Relaxed structures: C6H6S6

Hydrostatic pressure was applied to C6H6S6. The atoms and the lattice relaxed at each pressure.

C6H6S6 (P21/c), relaxed in HSE06+D3 (VASP):
{"group": "P2_1/c", "cell": {"a": 8.1, "b": 6.162, "c": 10.384, "beta": 102.98}, "sites": [["C", "4e", 0.0712, 0.0554, 0.4747], ["C", "4e", 0.3905, 0.7305, 0.5686], ["C", "4e", 0.3946, 0.5736, 0.1242], ["H", "4e", 0.0246, 0.2096, 0.4276], ["H", "4e", 0.4895, 0.0238, 0.3075], ["H", "4e", 0.4989, 0.1267, 0.9061], ["S", "4e", 0.1397, 0.5955, 0.8468], ["S", "4e", 0.2235, 0.6292, 0.4483], ["S", "4e", 0.2492, 0.1343, 0.6051]]}

C6H6S6 (P21/c), relaxed in rVV10 (our DFT code):
{"group": "P2_1/c", "cell": {"a": 8.094, "b": 6.017, "c": 10.108, "beta": 103.17}, "sites": [["C", "4e", 0.0689, 0.0611, 0.4727], ["C", "4e", 0.3939, 0.7269, 0.5685], ["C", "4e", 0.3995, 0.5706, 0.1263], ["H", "4e", 0.0187, 0.2202, 0.4263], ["H", "4e", 0.4825, 0.0188, 0.3044], ["H", "4e", 0.494, 0.1205, 0.9065], ["S", "4e", 0.1376, 0.5899, 0.8358], ["S", "4e", 0.225, 0.6195, 0.4428], ["S", "4e", 0.2521, 0.1455, 0.6081]]}

C6H6S6 (P21/c), at 1.5 GPa, relaxed in HSE06+D3 (VASP):
{"group": "P2_1/c", "cell": {"a": 7.89, "b": 5.936, "c": 9.893, "beta": 101.96}, "sites": [["C", "4e", 0.0699, 0.0623, 0.4717], ["C", "4e", 0.3895, 0.7263, 0.5671], ["C", "4e", 0.3953, 0.5704, 0.1253], ["H", "4e", 0.0174, 0.2208, 0.4242], ["H", "4e", 0.4868, 0.0227, 0.303], ["H", "4e", 0.4993, 0.1162, 0.9049], ["S", "4e", 0.1422, 0.5884, 0.8356], ["S", "4e", 0.2234, 0.6232, 0.4389], ["S", "4e", 0.2507, 0.1493, 0.604]]}

C6H6S6 (P21/c), at 1.5 GPa, relaxed in rVV10 (our DFT code):
{"group": "P2_1/c", "cell": {"a": 7.895, "b": 5.898, "c": 9.823, "beta": 102.57}, "sites": [["C", "4e", 0.0682, 0.0657, 0.4708], ["C", "4e", 0.3936, 0.7246, 0.5681], ["C", "4e", 0.401, 0.5689, 0.1274], ["H", "4e", 0.0133, 0.2264, 0.4241], ["H", "4e", 0.4789, 0.0199, 0.3005], ["H", "4e", 0.4938, 0.1136, 0.9044], ["S", "4e", 0.1397, 0.5843, 0.8288], ["S", "4e", 0.2246, 0.6171, 0.4367], ["S", "4e", 0.2545, 0.1559, 0.6065]]}

C6H6S6 (P21/c), at 1.5 GPa, relaxed in r2SCAN+D3(BJ) (our DFT code):
{"group": "P2_1/c", "cell": {"a": 7.819, "b": 5.884, "c": 9.793, "beta": 102.5}, "sites": [["C", "4e", 0.0689, 0.0647, 0.4708], ["C", "4e", 0.391, 0.7215, 0.5676], ["C", "4e", 0.3997, 0.5727, 0.1267], ["H", "4e", 0.0141, 0.2247, 0.424], ["H", "4e", 0.4799, 0.0261, 0.3009], ["H", "4e", 0.4976, 0.1085, 0.9039], ["S", "4e", 0.1397, 0.5866, 0.8304], ["S", "4e", 0.2215, 0.6184, 0.4362], ["S", "4e", 0.2553, 0.1527, 0.6049]]}

C6H6S6 (P21/c), at 3 GPa, relaxed in HSE06+D3 (VASP):
{"group": "P2_1/c", "cell": {"a": 7.741, "b": 5.818, "c": 9.639, "beta": 101.56}, "sites": [["C", "4e", 0.0695, 0.0657, 0.4701], ["C", "4e", 0.3894, 0.7225, 0.5666], ["C", "4e", 0.3971, 0.5699, 0.126], ["H", "4e", 0.0136, 0.2266, 0.4223], ["H", "4e", 0.4826, 0.0237, 0.3006], ["H", "4e", 0.499, 0.1083, 0.9037], ["S", "4e", 0.1433, 0.5856, 0.8295], ["S", "4e", 0.2223, 0.6187, 0.4343], ["S", "4e", 0.2528, 0.1568, 0.6035]]}

C6H6S6 (P21/c), at 3 GPa, relaxed in rVV10 (our DFT code):
{"group": "P2_1/c", "cell": {"a": 7.75, "b": 5.833, "c": 9.599, "beta": 101.74}, "sites": [["C", "4e", 0.0683, 0.0678, 0.4692], ["C", "4e", 0.3923, 0.7215, 0.568], ["C", "4e", 0.4013, 0.5693, 0.1279], ["H", "4e", 0.011, 0.2292, 0.422], ["H", "4e", 0.477, 0.0225, 0.2986], ["H", "4e", 0.4953, 0.1068, 0.9023], ["S", "4e", 0.1424, 0.583, 0.8237], ["S", "4e", 0.2237, 0.614, 0.433], ["S", "4e", 0.256, 0.1612, 0.6053]]}

C6H6S6 (P21/c), at 3 GPa, relaxed in r2SCAN+D3(BJ) (our DFT code):
{"group": "P2_1/c", "cell": {"a": 7.682, "b": 5.804, "c": 9.581, "beta": 101.98}, "sites": [["C", "4e", 0.0687, 0.0671, 0.4694], ["C", "4e", 0.3909, 0.7192, 0.5676], ["C", "4e", 0.401, 0.572, 0.1275], ["H", "4e", 0.0112, 0.2283, 0.4221], ["H", "4e", 0.4769, 0.0269, 0.2986], ["H", "4e", 0.4972, 0.1034, 0.9023], ["S", "4e", 0.1413, 0.5849, 0.8256], ["S", "4e", 0.2211, 0.6152, 0.433], ["S", "4e", 0.257, 0.1587, 0.6042]]}

C6H6S6 (P21/c), at 4.5 GPa, relaxed in HSE06+D3 (VASP):
{"group": "P2_1/c", "cell": {"a": 7.621, "b": 5.739, "c": 9.457, "beta": 101.42}, "sites": [["C", "4e", 0.0692, 0.0679, 0.4689], ["C", "4e", 0.3895, 0.7194, 0.5665], ["C", "4e", 0.3991, 0.5701, 0.1268], ["H", "4e", 0.0108, 0.2303, 0.4207], ["H", "4e", 0.4785, 0.0254, 0.2986], ["H", "4e", 0.4983, 0.1022, 0.9026], ["S", "4e", 0.1435, 0.5842, 0.8252], ["S", "4e", 0.2208, 0.6152, 0.4313], ["S", "4e", 0.2551, 0.1616, 0.6032]]}

C6H6S6 (P21/c), at 4.5 GPa, relaxed in rVV10 (our DFT code):
{"group": "P2_1/c", "cell": {"a": 7.646, "b": 5.782, "c": 9.447, "beta": 101.41}, "sites": [["C", "4e", 0.0683, 0.0693, 0.4683], ["C", "4e", 0.392, 0.7195, 0.5681], ["C", "4e", 0.4025, 0.5693, 0.1285], ["H", "4e", 0.0091, 0.2315, 0.4206], ["H", "4e", 0.4743, 0.0237, 0.2972], ["H", "4e", 0.4952, 0.1028, 0.9012], ["S", "4e", 0.1434, 0.5821, 0.8203], ["S", "4e", 0.2227, 0.6117, 0.4309], ["S", "4e", 0.2575, 0.1648, 0.605]]}

C6H6S6 (P21/c), at 4.5 GPa, relaxed in r2SCAN+D3(BJ) (our DFT code):
{"group": "P2_1/c", "cell": {"a": 7.579, "b": 5.745, "c": 9.427, "beta": 101.71}, "sites": [["C", "4e", 0.0686, 0.0688, 0.4684], ["C", "4e", 0.3911, 0.7175, 0.5677], ["C", "4e", 0.4024, 0.5714, 0.1283], ["H", "4e", 0.0091, 0.2308, 0.4207], ["H", "4e", 0.4739, 0.0272, 0.2971], ["H", "4e", 0.4965, 0.0998, 0.9011], ["S", "4e", 0.1422, 0.5839, 0.8222], ["S", "4e", 0.2204, 0.6127, 0.4309], ["S", "4e", 0.2584, 0.1629, 0.604]]}

C6H6S6 (P21/c), at 6 GPa, relaxed in HSE06+D3 (VASP):
{"group": "P2_1/c", "cell": {"a": 7.527, "b": 5.684, "c": 9.318, "beta": 101.15}, "sites": [["C", "4e", 0.0691, 0.0696, 0.468], ["C", "4e", 0.3895, 0.7179, 0.5665], ["C", "4e", 0.4002, 0.5695, 0.1274], ["H", "4e", 0.0089, 0.2329, 0.4195], ["H", "4e", 0.476, 0.0258, 0.2972], ["H", "4e", 0.4979, 0.0988, 0.9016], ["S", "4e", 0.1444, 0.583, 0.822], ["S", "4e", 0.2202, 0.6129, 0.4293], ["S", "4e", 0.2563, 0.1656, 0.603]]}

C6H6S6 (P21/c), at 6 GPa, relaxed in rVV10 (our DFT code):
{"group": "P2_1/c", "cell": {"a": 7.558, "b": 5.737, "c": 9.333, "beta": 101.16}, "sites": [["C", "4e", 0.0681, 0.0707, 0.4675], ["C", "4e", 0.3918, 0.7182, 0.568], ["C", "4e", 0.4032, 0.569, 0.129], ["H", "4e", 0.0073, 0.2335, 0.4196], ["H", "4e", 0.4723, 0.0247, 0.2958], ["H", "4e", 0.4953, 0.0997, 0.9002], ["S", "4e", 0.1443, 0.5808, 0.8177], ["S", "4e", 0.222, 0.61, 0.4289], ["S", "4e", 0.2585, 0.1682, 0.6047]]}

C6H6S6 (P21/c), at 6 GPa, relaxed in r2SCAN+D3(BJ) (our DFT code):
{"group": "P2_1/c", "cell": {"a": 7.491, "b": 5.699, "c": 9.302, "beta": 101.43}, "sites": [["C", "4e", 0.0685, 0.0702, 0.4676], ["C", "4e", 0.3912, 0.7165, 0.5678], ["C", "4e", 0.4034, 0.5707, 0.1288], ["H", "4e", 0.0073, 0.2329, 0.4196], ["H", "4e", 0.4716, 0.0273, 0.2959], ["H", "4e", 0.4959, 0.0972, 0.9002], ["S", "4e", 0.1431, 0.5829, 0.8195], ["S", "4e", 0.2199, 0.6109, 0.4292], ["S", "4e", 0.2594, 0.1664, 0.6038]]}
